Relaxed structures: MgZn3O4

Biaxial strain was applied to MgZn3O4 in the (0001) plane. Positive strain is tensile. The atoms and the rest of the lattice relaxed, so that the only stress is the imposed one.

MgZn3O4 (P3m1), relaxed in PBEsol+D3 (SIESTA):
{"group": "P3m1", "cell": {"a": 3.242, "c": 10.27}, "sites": [["Mg", "1b", "1/3", "2/3", 0.4971], ["O", "1b", "1/3", "2/3", 0.191], ["O", "1b", "1/3", "2/3", 0.6904], ["O", "1c", "2/3", "1/3", 0.4417], ["O", "1c", "2/3", "1/3", 0.9414], ["Zn", "1b", "1/3", "2/3", 0.9993], ["Zn", "1c", "2/3", "1/3", 0.2499], ["Zn", "1c", "2/3", "1/3", 0.7498]]}

MgZn3O4 (P3m1), -1.6% biaxial strain in the (0001) plane, relaxed in r2SCAN (VASP):
{"group": "P3m1", "cell": {"a": 3.199, "c": 10.53}, "sites": [["Mg", "1b", "1/3", "2/3", 0.4991], ["O", "1b", "1/3", "2/3", 0.1895], ["O", "1b", "1/3", "2/3", 0.686], ["O", "1c", "2/3", "1/3", 0.4406], ["O", "1c", "2/3", "1/3", 0.9388], ["Zn", "1b", "1/3", "2/3", 0.002], ["Zn", "1c", "2/3", "1/3", 0.2531], ["Zn", "1c", "2/3", "1/3", 0.7515]]}

MgZn3O4 (P3m1), -1.6% biaxial strain in the (0001) plane, relaxed in PBEsol (VASP):
{"group": "P3m1", "cell": {"a": 3.199, "c": 10.535}, "sites": [["Mg", "1b", "1/3", "2/3", 0.499], ["O", "1b", "1/3", "2/3", 0.1894], ["O", "1b", "1/3", "2/3", 0.6864], ["O", "1c", "2/3", "1/3", 0.4402], ["O", "1c", "2/3", "1/3", 0.9387], ["Zn", "1b", "1/3", "2/3", 0.0021], ["Zn", "1c", "2/3", "1/3", 0.2533], ["Zn", "1c", "2/3", "1/3", 0.7515]]}

MgZn3O4 (P3m1), -1.6% biaxial strain in the (0001) plane, relaxed in PBEsol+D3 (SIESTA):
{"group": "P3m1", "cell": {"a": 3.19, "c": 10.457}, "sites": [["Mg", "1b", "1/3", "2/3", 0.4992], ["O", "1b", "1/3", "2/3", 0.1886], ["O", "1b", "1/3", "2/3", 0.6882], ["O", "1c", "2/3", "1/3", 0.4397], ["O", "1c", "2/3", "1/3", 0.9392], ["Zn", "1b", "1/3", "2/3", 0.0013], ["Zn", "1c", "2/3", "1/3", 0.2522], ["Zn", "1c", "2/3", "1/3", 0.7522]]}

MgZn3O4 (P3m1), -0.8% biaxial strain in the (0001) plane, relaxed in r2SCAN (VASP):
{"group": "P3m1", "cell": {"a": 3.225, "c": 10.45}, "sites": [["Mg", "1b", "1/3", "2/3", 0.4983], ["O", "1b", "1/3", "2/3", 0.1905], ["O", "1b", "1/3", "2/3", 0.6871], ["O", "1c", "2/3", "1/3", 0.4415], ["O", "1c", "2/3", "1/3", 0.9398], ["Zn", "1b", "1/3", "2/3", 0.0008], ["Zn", "1c", "2/3", "1/3", 0.2522], ["Zn", "1c", "2/3", "1/3", 0.7505]]}

MgZn3O4 (P3m1), -0.8% biaxial strain in the (0001) plane, relaxed in PBEsol (VASP):
{"group": "P3m1", "cell": {"a": 3.225, "c": 10.45}, "sites": [["Mg", "1b", "1/3", "2/3", 0.4981], ["O", "1b", "1/3", "2/3", 0.1905], ["O", "1b", "1/3", "2/3", 0.6875], ["O", "1c", "2/3", "1/3", 0.4411], ["O", "1c", "2/3", "1/3", 0.9398], ["Zn", "1b", "1/3", "2/3", 0.001], ["Zn", "1c", "2/3", "1/3", 0.2522], ["Zn", "1c", "2/3", "1/3", 0.7505]]}

MgZn3O4 (P3m1), -0.8% biaxial strain in the (0001) plane, relaxed in PBEsol+D3 (SIESTA):
{"group": "P3m1", "cell": {"a": 3.216, "c": 10.365}, "sites": [["Mg", "1b", "1/3", "2/3", 0.4982], ["O", "1b", "1/3", "2/3", 0.1898], ["O", "1b", "1/3", "2/3", 0.6893], ["O", "1c", "2/3", "1/3", 0.4406], ["O", "1c", "2/3", "1/3", 0.9403], ["Zn", "1b", "1/3", "2/3", 0.0003], ["Zn", "1c", "2/3", "1/3", 0.251], ["Zn", "1c", "2/3", "1/3", 0.7511]]}

MgZn3O4 (P3m1), +0.8% biaxial strain in the (0001) plane, relaxed in r2SCAN (VASP):
{"group": "P3m1", "cell": {"a": 3.277, "c": 10.278}, "sites": [["Mg", "1b", "1/3", "2/3", 0.4964], ["O", "1b", "1/3", "2/3", 0.1928], ["O", "1b", "1/3", "2/3", 0.6892], ["O", "1c", "2/3", "1/3", 0.4435], ["O", "1c", "2/3", "1/3", 0.9418], ["Zn", "1b", "1/3", "2/3", 0.9988], ["Zn", "1c", "2/3", "1/3", 0.2501], ["Zn", "1c", "2/3", "1/3", 0.7481]]}

MgZn3O4 (P3m1), +0.8% biaxial strain in the (0001) plane, relaxed in PBEsol (VASP):
{"group": "P3m1", "cell": {"a": 3.278, "c": 10.275}, "sites": [["Mg", "1b", "1/3", "2/3", 0.4961], ["O", "1b", "1/3", "2/3", 0.1927], ["O", "1b", "1/3", "2/3", 0.6897], ["O", "1c", "2/3", "1/3", 0.4429], ["O", "1c", "2/3", "1/3", 0.942], ["Zn", "1b", "1/3", "2/3", 0.9989], ["Zn", "1c", "2/3", "1/3", 0.25], ["Zn", "1c", "2/3", "1/3", 0.7484]]}

MgZn3O4 (P3m1), +0.8% biaxial strain in the (0001) plane, relaxed in PBEsol+D3 (SIESTA):
{"group": "P3m1", "cell": {"a": 3.268, "c": 10.169}, "sites": [["Mg", "1b", "1/3", "2/3", 0.4959], ["O", "1b", "1/3", "2/3", 0.1924], ["O", "1b", "1/3", "2/3", 0.6916], ["O", "1c", "2/3", "1/3", 0.4429], ["O", "1c", "2/3", "1/3", 0.9426], ["Zn", "1b", "1/3", "2/3", 0.998], ["Zn", "1c", "2/3", "1/3", 0.2489], ["Zn", "1c", "2/3", "1/3", 0.7484]]}

MgZn3O4 (P3m1), +1.6% biaxial strain in the (0001) plane, relaxed in r2SCAN (VASP):
{"group": "P3m1", "cell": {"a": 3.303, "c": 10.174}, "sites": [["Mg", "1b", "1/3", "2/3", 0.4954], ["O", "1b", "1/3", "2/3", 0.1941], ["O", "1b", "1/3", "2/3", 0.6905], ["O", "1c", "2/3", "1/3", 0.4446], ["O", "1c", "2/3", "1/3", 0.9431], ["Zn", "1b", "1/3", "2/3", 0.9973], ["Zn", "1c", "2/3", "1/3", 0.2488], ["Zn", "1c", "2/3", "1/3", 0.7467]]}

MgZn3O4 (P3m1), +1.6% biaxial strain in the (0001) plane, relaxed in PBEsol (VASP):
{"group": "P3m1", "cell": {"a": 3.304, "c": 10.181}, "sites": [["Mg", "1b", "1/3", "2/3", 0.495], ["O", "1b", "1/3", "2/3", 0.194], ["O", "1b", "1/3", "2/3", 0.6908], ["O", "1c", "2/3", "1/3", 0.4439], ["O", "1c", "2/3", "1/3", 0.9432], ["Zn", "1b", "1/3", "2/3", 0.9977], ["Zn", "1c", "2/3", "1/3", 0.2488], ["Zn", "1c", "2/3", "1/3", 0.7472]]}

MgZn3O4 (P3m1), +1.6% biaxial strain in the (0001) plane, relaxed in PBEsol+D3 (SIESTA):
{"group": "P3m1", "cell": {"a": 3.294, "c": 10.052}, "sites": [["Mg", "1b", "1/3", "2/3", 0.4944], ["O", "1b", "1/3", "2/3", 0.1939], ["O", "1b", "1/3", "2/3", 0.6929], ["O", "1c", "2/3", "1/3", 0.4442], ["O", "1c", "2/3", "1/3", 0.944], ["Zn", "1b", "1/3", "2/3", 0.9966], ["Zn", "1c", "2/3", "1/3", 0.2476], ["Zn", "1c", "2/3", "1/3", 0.747]]}

MgZn3O4 (P3m1), +1.6% biaxial strain in the (0001) plane, other dimensions held, relaxed in r2SCAN (VASP):
{"group": "P3m1", "cell": {"a": 3.303, "c": 10.366}, "sites": [["Mg", "1b", "1/3", "2/3", 0.4965], ["O", "1b", "1/3", "2/3", 0.1926], ["O", "1b", "1/3", "2/3", 0.6893], ["O", "1c", "2/3", "1/3", 0.443], ["O", "1c", "2/3", "1/3", 0.9419], ["Zn", "1b", "1/3", "2/3", 0.9989], ["Zn", "1c", "2/3", "1/3", 0.2499], ["Zn", "1c", "2/3", "1/3", 0.7485]]}

MgZn3O4 (P3m1), +1.6% biaxial strain in the (0001) plane, other dimensions held, relaxed in PBEsol (VASP):
{"group": "P3m1", "cell": {"a": 3.304, "c": 10.366}, "sites": [["Mg", "1b", "1/3", "2/3", 0.4962], ["O", "1b", "1/3", "2/3", 0.1925], ["O", "1b", "1/3", "2/3", 0.6897], ["O", "1c", "2/3", "1/3", 0.4425], ["O", "1c", "2/3", "1/3", 0.9419], ["Zn", "1b", "1/3", "2/3", 0.999], ["Zn", "1c", "2/3", "1/3", 0.25], ["Zn", "1c", "2/3", "1/3", 0.7487]]}

MgZn3O4 (P3m1), +1.6% biaxial strain in the (0001) plane, other dimensions held, relaxed in PBEsol+D3 (SIESTA):
{"group": "P3m1", "cell": {"a": 3.294, "c": 10.272}, "sites": [["Mg", "1b", "1/3", "2/3", 0.4961], ["O", "1b", "1/3", "2/3", 0.1918], ["O", "1b", "1/3", "2/3", 0.6918], ["O", "1c", "2/3", "1/3", 0.4421], ["O", "1c", "2/3", "1/3", 0.9427], ["Zn", "1b", "1/3", "2/3", 0.9982], ["Zn", "1c", "2/3", "1/3", 0.2486], ["Zn", "1c", "2/3", "1/3", 0.7494]]}
